Relaxed structures: Cd2ZnSSe2

Films of Cd2ZnSSe2 with (100) faces were cut to different thicknesses. Each has the bulk's composition, and bare surfaces. Indices refer to the conventional cell of the ordered crystal (I-4m2). The in-plane lattice was held at the bulk's, and all atoms relaxed.

Cd2ZnSSe2 (I-4m2), relaxed in r2SCAN+D3(BJ):
{"group": "I-4m2", "cell": {"a": 4.125, "c": 17.736}, "sites": [["Cd", "4e", 0, 0, 0.333], ["S", "2c", 0, 0.5, 0.25], ["Se", "4f", 0, 0.5, 0.5755], ["Zn", "2a", 0, 0, 0]]}

The (100) surface of Cd2ZnSSe2 (I-4m2), 4.2 Å film, relaxed in r2SCAN:
12
Lattice="4.1485 0 0 0 17.8217 0 0 0 15.0974" pbc="T T F"
Se 0 16.417 6.11
Se 0 9.876 6.23
S 0 4.241 6.705
Cd 2.074 15.186 7.026
Zn 2.074 9.068 7.207
Cd 2.074 3.132 7.476
Cd 0 12.043 7.621
Zn 0 0.157 7.89
Cd 0 6.275 8.071
S 2.074 13.152 8.392
Se 2.074 0.965 8.867
Se 2.074 7.506 8.988

The (100) surface of Cd2ZnSSe2 (I-4m2), 4.2 Å film, relaxed in PBE:
12
Lattice="4.1948 0 0 0 17.9661 0 0 0 15.0974" pbc="T T F"
Se 0 16.539 6.106
Se 0 9.978 6.213
S 0 4.276 6.685
Cd 2.097 15.292 7.015
Zn 2.097 9.141 7.196
Cd 2.097 3.165 7.461
Cd 0 12.148 7.637
Zn 0 0.158 7.901
Cd 0 6.309 8.083
S 2.097 13.259 8.412
Se 2.097 0.995 8.884
Se 2.097 7.556 8.992

The (100) surface of Cd2ZnSSe2 (I-4m2), 4.2 Å film, relaxed in r2SCAN+D3(BJ):
12
Lattice="4.1259 0 0 0 17.7317 0 0 0 15.0974" pbc="T T F"
Se 0 16.345 6.095
Se 0 9.823 6.214
S 0 4.224 6.689
Cd 2.063 15.109 7.025
Zn 2.063 9.018 7.205
Cd 2.063 3.109 7.473
Cd 0 11.975 7.624
Zn 0 0.152 7.892
Cd 0 6.243 8.072
S 2.063 13.089 8.409
Se 2.063 0.958 8.883
Se 2.063 7.479 9.002

The (100) surface of Cd2ZnSSe2 (I-4m2), 6.3 Å film, relaxed in r2SCAN:
18
Lattice="4.1485 0 0 0 17.8217 0 0 0 17.1948" pbc="T T F"
Se 0 10.243 6.314
S 0 4.43 6.417
Se 0 16.445 6.417
Cd 2.074 3.183 6.888
Zn 2.074 9.18 6.934
Cd 2.074 15.04 6.948
Se 2.074 1.188 8.597
Cd 0 5.746 8.597
Se 2.074 7.428 8.597
Cd 0 11.614 8.597
S 2.074 13.145 8.597
Zn 0 17.595 8.597
Cd 2.074 15.04 10.246
Cd 2.074 3.183 10.307
Zn 2.074 9.18 10.261
S 0 4.43 10.778
Se 0 16.445 10.778
Se 0 10.243 10.881

The (100) surface of Cd2ZnSSe2 (I-4m2), 6.3 Å film, relaxed in PBE:
18
Lattice="4.1948 0 0 0 17.9661 0 0 0 17.1948" pbc="T T F"
Se 0 10.337 6.292
S 0 4.461 6.395
Se 0 16.575 6.388
Cd 2.097 3.212 6.866
Zn 2.097 9.252 6.916
Cd 2.097 15.163 6.926
Se 2.097 1.201 8.597
Cd 0 5.783 8.597
Se 2.097 7.477 8.597
Cd 0 11.72 8.597
S 2.097 13.26 8.597
Zn 0 17.73 8.597
Cd 2.097 3.212 10.328
Zn 2.097 9.252 10.278
Cd 2.097 15.163 10.268
S 0 4.461 10.8
Se 0 16.575 10.807
Se 0 10.337 10.903

The (100) surface of Cd2ZnSSe2 (I-4m2), 6.3 Å film, relaxed in r2SCAN+D3(BJ):
18
Lattice="4.1259 0 0 0 17.7317 0 0 0 17.1948" pbc="T T F"
Se 0 10.2 6.305
S 0 4.42 6.408
Se 0 16.371 6.413
Cd 2.063 3.164 6.885
Zn 2.063 9.132 6.93
Cd 2.063 14.957 6.948
Se 2.063 1.183 8.597
Cd 0 5.71 8.597
Se 2.063 7.394 8.597
Cd 0 11.541 8.597
S 2.063 13.074 8.597
Zn 0 17.5 8.597
Cd 2.063 14.957 10.247
Cd 2.063 3.164 10.309
Zn 2.063 9.132 10.264
S 0 4.42 10.786
Se 0 16.371 10.782
Se 0 10.2 10.89

The (100) surface of Cd2ZnSSe2 (I-4m2), 8.4 Å film, relaxed in r2SCAN:
24
Lattice="4.1485 0 0 0 17.8217 0 0 0 19.2922" pbc="T T F"
S 0 4.503 6.314
Se 0 16.367 6.345
Se 0 10.189 6.39
Cd 2.074 3.298 6.909
Zn 2.074 9.196 7.133
Cd 2.074 15.085 7.158
Zn 0 17.717 8.347
Cd 0 5.852 8.418
Se 2.074 1.264 8.525
Cd 0 11.709 8.533
Se 2.074 7.465 8.801
S 2.074 13.195 8.771
S 0 4.284 10.521
Se 0 16.376 10.492
Cd 2.074 2.798 10.759
Se 0 10.175 10.767
Zn 2.074 8.806 10.945
Cd 2.074 14.763 10.874
Cd 0 6.174 12.134
Zn 0 0.286 12.159
Cd 0 12.209 12.383
Se 2.074 1.278 12.903
Se 2.074 7.457 12.947
S 2.074 13.414 12.978

The (100) surface of Cd2ZnSSe2 (I-4m2), 8.4 Å film, relaxed in PBE:
24
Lattice="4.1948 0 0 0 17.9661 0 0 0 19.2922" pbc="T T F"
S 0 4.535 6.292
Se 0 10.289 6.349
Se 0 16.494 6.307
Cd 2.097 3.322 6.874
Zn 2.097 9.271 7.095
Cd 2.097 15.194 7.107
Zn 0 17.857 8.334
Cd 0 5.897 8.414
Se 2.097 1.278 8.516
Cd 0 11.813 8.518
S 2.097 13.306 8.748
Se 2.097 7.523 8.783
S 0 4.323 10.544
Se 0 16.506 10.509
Cd 2.097 2.83 10.774
Se 0 10.261 10.776
Cd 2.097 14.88 10.878
Zn 2.097 8.874 10.958
Zn 0 0.288 12.197
Cd 0 6.211 12.185
Cd 0 12.305 12.419
Se 2.097 1.306 12.943
Se 2.097 7.511 12.985
S 2.097 13.518 13

The (100) surface of Cd2ZnSSe2 (I-4m2), 8.4 Å film, relaxed in r2SCAN+D3(BJ):
24
Lattice="4.1259 0 0 0 17.7317 0 0 0 19.2922" pbc="T T F"
S 0 4.497 6.304
Se 0 16.283 6.338
Se 0 10.139 6.388
Cd 2.063 3.286 6.911
Zn 2.063 9.148 7.144
Cd 2.063 15.002 7.169
Zn 0 17.626 8.338
Cd 0 5.822 8.416
Se 2.063 1.259 8.523
Cd 0 11.64 8.537
Se 2.063 7.43 8.815
S 2.063 13.124 8.784
S 0 4.259 10.508
Se 0 16.296 10.477
Cd 2.063 2.774 10.755
Se 0 10.125 10.769
Cd 2.063 14.688 10.876
Zn 2.063 8.76 10.954
Zn 0 0.282 12.148
Cd 0 6.136 12.124
Cd 0 12.152 12.381
Se 2.063 1.274 12.904
Se 2.063 7.418 12.955
S 2.063 13.363 12.988

The (100) surface of Cd2ZnSSe2 (I-4m2), 10.5 Å film, relaxed in r2SCAN:
30
Lattice="4.1485 0 0 0 17.8217 0 0 0 21.3896" pbc="T T F"
Se 0 10.226 6.303
S 0 4.482 6.421
Se 0 16.512 6.444
Cd 2.074 3.269 6.958
Zn 2.074 9.215 7.013
Cd 2.074 15.166 7.097
Cd 0 5.833 8.547
Cd 0 11.718 8.475
Se 2.074 1.258 8.609
S 2.074 13.211 8.625
Zn 0 17.706 8.565
Se 2.074 7.476 8.671
Cd 2.074 2.893 10.695
S 0 4.397 10.695
Zn 2.074 8.86 10.695
Se 0 10.227 10.695
Cd 2.074 14.705 10.695
Se 0 16.374 10.695
Se 2.074 7.476 12.719
Se 2.074 1.258 12.78
Cd 0 5.833 12.843
S 2.074 13.211 12.765
Zn 0 17.706 12.825
Cd 0 11.718 12.915
Cd 2.074 15.166 14.293
Cd 2.074 3.269 14.431
Zn 2.074 9.215 14.377
Se 0 16.512 14.945
S 0 4.482 14.969
Se 0 10.226 15.087

The (100) surface of Cd2ZnSSe2 (I-4m2), 10.5 Å film, relaxed in PBE:
30
Lattice="4.1948 0 0 0 17.9661 0 0 0 21.3896" pbc="T T F"
Se 0 10.324 6.257
S 0 4.516 6.379
Se 0 16.634 6.393
Cd 2.097 3.297 6.91
Zn 2.097 9.289 6.971
Cd 2.097 15.277 7.046
Cd 0 5.874 8.526
Cd 0 11.823 8.453
Zn 0 17.847 8.535
Se 2.097 1.274 8.583
Se 2.097 7.529 8.648
S 2.097 13.323 8.606
Cd 2.097 2.919 10.695
S 0 4.43 10.695
Zn 2.097 8.932 10.695
Se 0 10.316 10.695
Cd 2.097 14.83 10.695
Se 0 16.508 10.695
Se 2.097 7.529 12.741
Se 2.097 1.274 12.806
S 2.097 13.323 12.784
Cd 0 5.874 12.864
Cd 0 11.823 12.936
Zn 0 17.847 12.855
Cd 2.097 15.277 14.343
Zn 2.097 9.289 14.419
Cd 2.097 3.297 14.48
S 0 4.516 15.011
Se 0 16.634 14.996
Se 0 10.324 15.133

The (100) surface of Cd2ZnSSe2 (I-4m2), 10.5 Å film, relaxed in r2SCAN+D3(BJ):
30
Lattice="4.1259 0 0 0 17.7317 0 0 0 21.3896" pbc="T T F"
Se 0 10.179 6.3
S 0 4.469 6.42
Se 0 16.44 6.448
Cd 2.063 3.249 6.967
Zn 2.063 9.167 7.018
Cd 2.063 15.088 7.108
Cd 0 11.65 8.479
Se 2.063 1.252 8.62
Cd 0 5.799 8.551
S 2.063 13.141 8.632
Zn 0 17.614 8.574
Se 2.063 7.439 8.679
Cd 2.063 2.88 10.695
S 0 4.379 10.695
Zn 2.063 8.815 10.695
Se 0 10.177 10.695
Cd 2.063 14.624 10.695
Se 0 16.29 10.695
Se 2.063 7.439 12.711
Se 2.063 1.252 12.769
Cd 0 5.799 12.838
S 2.063 13.141 12.758
Zn 0 17.614 12.816
Cd 0 11.65 12.911
Cd 2.063 15.088 14.282
Cd 2.063 3.249 14.422
Zn 2.063 9.167 14.371
Se 0 16.44 14.942
S 0 4.469 14.97
Se 0 10.179 15.089
